Relaxed structures: BeAu4S6

In BeAu4S6, every Be atom was replaced by Mg or Ba. Each began in the structure of BeAu4S6, and the atoms and the lattice relaxed within its symmetry.

BeAu4S6 (R-3m), unstable to distortion according to a learned potential, relaxed in PBE (GPAW):
{"group": "R-3m", "cell": {"a": 7.529, "c": 15.969}, "sites": [["Au", "3a", 0, 0, 0], ["Au", "9e", 0, 0.5, 0], ["Be", "3b", 0, 0, 0.5], ["S", "18h", 0.0444, 0.5222, 0.2554]]}
